Relaxed structures: Mg2SiO4

In Mg2SiO4, one O atom in 24 (site 1 of 2) was replaced by N or F. All runs used one cell of 42 atoms, in which the atoms and the lattice relaxed.

Mg2SiO4 (P-3m1), relaxed in r2SCAN+D4:
{"group": "P-3m1", "cell": {"a": 5.918, "c": 4.768}, "sites": [["Mg", "1a", 0, 0, 0], ["Mg", "3f", 0, 0.5, 0.5], ["O", "2d", "1/3", "2/3", 0.2654], ["O", "6i", 0.188, 0.3761, 0.7766], ["Si", "2d", "1/3", "2/3", 0.9271]]}

N substituting for O (site 1 of 2) in Mg2SiO4 (P-3m1), 1 in 24, spin-polarized, relaxed in r2SCAN:
{"group": "R3", "cell": {"a": 10.285, "c": 14.432}, "sites": [["Mg", "9b", 0.0005, 0.1673, 0.5003], ["Mg", "9b", 0.0009, 0.6668, 0.6666], ["Mg", "9b", 0.1661, 0.4991, 0.8364], ["Mg", "9b", 0.1666, 0.4999, 0.4982], ["N", "3a", 0, 0, 0.0875], ["O", "3a", 0, 0, 0.423], ["O", "3a", 0, 0, 0.7534], ["O", "9b", 0.0002, 0.4767, 0.0741], ["O", "9b", 0.0003, 0.8545, 0.9216], ["O", "9b", 0.001, 0.4795, 0.7418], ["O", "9b", 0.0013, 0.3345, 0.5791], ["O", "9b", 0.1452, 0.145, 0.5921], ["O", "9b", 0.1454, 0.1451, 0.2619], ["O", "9b", 0.1462, 0.3345, 0.7409], ["Si", "3a", 0, 0, 0.3111], ["Si", "3a", 0, 0, 0.6416], ["Si", "3a", 0, 0, 0.9713], ["Si", "9b", 0.0003, 0.3316, 0.0245]]}

N substituting for O (site 1 of 2) in Mg2SiO4 (P-3m1), 1 in 24, spin-polarized, relaxed in PBEsol:
{"group": "R3", "cell": {"a": 10.296, "c": 14.471}, "sites": [["Mg", "9b", 0.0005, 0.1673, 0.5004], ["Mg", "9b", 0.0013, 0.6669, 0.6665], ["Mg", "9b", 0.1665, 0.4994, 0.8362], ["Mg", "9b", 0.1667, 0.4999, 0.4983], ["N", "3a", 0, 0, 0.0882], ["O", "3a", 0, 0, 0.4237], ["O", "3a", 0, 0, 0.754], ["O", "9b", 0.0002, 0.4772, 0.074], ["O", "9b", 0.0002, 0.854, 0.9217], ["O", "9b", 0.0011, 0.4801, 0.7416], ["O", "9b", 0.0012, 0.3345, 0.5784], ["O", "9b", 0.1457, 0.1456, 0.5922], ["O", "9b", 0.146, 0.1457, 0.2621], ["O", "9b", 0.1468, 0.3345, 0.7408], ["Si", "3a", 0, 0, 0.3114], ["Si", "3a", 0, 0, 0.6419], ["Si", "3a", 0, 0, 0.972], ["Si", "9b", 0.0004, 0.3316, 0.0241]]}

N substituting for O (site 1 of 2) in Mg2SiO4 (P-3m1), 1 in 24, spin-polarized, relaxed in r2SCAN+D4:
{"group": "R3", "cell": {"a": 10.248, "c": 14.404}, "sites": [["Mg", "9b", 0.0005, 0.1673, 0.8337], ["Mg", "9b", 0.0009, 0.6668, 0.9999], ["Mg", "9b", 0.1661, 0.4991, 0.1697], ["Mg", "9b", 0.1666, 0.4999, 0.8315], ["N", "3a", 0, 0, 0.421], ["O", "3a", 0, 0, 0.0869], ["O", "3a", 0, 0, 0.7565], ["O", "9b", 0.0002, 0.4771, 0.4075], ["O", "9b", 0.0003, 0.8541, 0.2549], ["O", "9b", 0.001, 0.4798, 0.0751], ["O", "9b", 0.0014, 0.3345, 0.9122], ["O", "9b", 0.1456, 0.1454, 0.9254], ["O", "9b", 0.1458, 0.1455, 0.5951], ["O", "9b", 0.1466, 0.3345, 0.0743], ["Si", "3a", 0, 0, 0.3048], ["Si", "3a", 0, 0, 0.6444], ["Si", "3a", 0, 0, 0.975], ["Si", "9b", 0.0003, 0.3316, 0.3578]]}

F substituting for O (site 1 of 2) in Mg2SiO4 (P-3m1), 1 in 24, spin-polarized, relaxed in r2SCAN:
{"group": "R3", "cell": {"a": 10.275, "c": 14.634}, "sites": [["F", "3a", 0, 0, 0.1221], ["Mg", "9b", 0.0008, 0.1686, 0.4998], ["Mg", "9b", 0.0009, 0.6669, 0.6657], ["Mg", "9b", 0.0012, 0.1678, 0.8262], ["Mg", "9b", 0.1632, 0.4953, 0.8419], ["O", "3a", 0, 0, 0.4246], ["O", "3a", 0, 0, 0.749], ["O", "9b", 0.0001, 0.8524, 0.9124], ["O", "9b", 0.0008, 0.4717, 0.0726], ["O", "9b", 0.0051, 0.3376, 0.5801], ["O", "9b", 0.0075, 0.485, 0.7432], ["O", "9b", 0.1459, 0.1453, 0.5906], ["O", "9b", 0.1466, 0.1456, 0.2664], ["O", "9b", 0.152, 0.3407, 0.7403], ["Si", "3a", 0, 0, 0.314], ["Si", "3a", 0, 0, 0.6389], ["Si", "3a", 0, 0, 0.9608], ["Si", "9b", 0.001, 0.3258, 0.0244]]}

F substituting for O (site 1 of 2) in Mg2SiO4 (P-3m1), 1 in 24, spin-polarized, relaxed in PBEsol:
{"group": "R3", "cell": {"a": 10.292, "c": 14.652}, "sites": [["F", "3a", 0, 0, 0.1201], ["Mg", "9b", 0.0009, 0.1674, 0.8267], ["Mg", "9b", 0.001, 0.1685, 0.4997], ["Mg", "9b", 0.0011, 0.6671, 0.6656], ["Mg", "9b", 0.1629, 0.4951, 0.8416], ["O", "3a", 0, 0, 0.4248], ["O", "3a", 0, 0, 0.7499], ["O", "9b", 0.0003, 0.852, 0.9133], ["O", "9b", 0.0009, 0.4725, 0.0724], ["O", "9b", 0.0052, 0.3373, 0.5794], ["O", "9b", 0.0071, 0.4851, 0.7431], ["O", "9b", 0.1463, 0.1458, 0.5907], ["O", "9b", 0.147, 0.146, 0.2657], ["O", "9b", 0.1522, 0.3405, 0.7405], ["Si", "3a", 0, 0, 0.3138], ["Si", "3a", 0, 0, 0.6393], ["Si", "3a", 0, 0, 0.9626], ["Si", "9b", 0.0009, 0.326, 0.0242]]}

F substituting for O (site 1 of 2) in Mg2SiO4 (P-3m1), 1 in 24, spin-polarized, relaxed in r2SCAN+D4:
{"group": "R3", "cell": {"a": 10.238, "c": 14.602}, "sites": [["F", "3a", 0, 0, 0.1219], ["Mg", "9b", 0.0008, 0.1686, 0.4998], ["Mg", "9b", 0.0011, 0.6672, 0.6656], ["Mg", "9b", 0.0012, 0.1677, 0.8264], ["Mg", "9b", 0.1631, 0.4952, 0.8418], ["O", "3a", 0, 0, 0.4246], ["O", "3a", 0, 0, 0.7492], ["O", "9b", 0.0001, 0.852, 0.9126], ["O", "9b", 0.0008, 0.4722, 0.0726], ["O", "9b", 0.0052, 0.3375, 0.5799], ["O", "9b", 0.0075, 0.4853, 0.7432], ["O", "9b", 0.1462, 0.1457, 0.5906], ["O", "9b", 0.147, 0.146, 0.2661], ["O", "9b", 0.1523, 0.3407, 0.7405], ["Si", "3a", 0, 0, 0.3139], ["Si", "3a", 0, 0, 0.639], ["Si", "3a", 0, 0, 0.9612], ["Si", "9b", 0.0009, 0.3258, 0.0244]]}
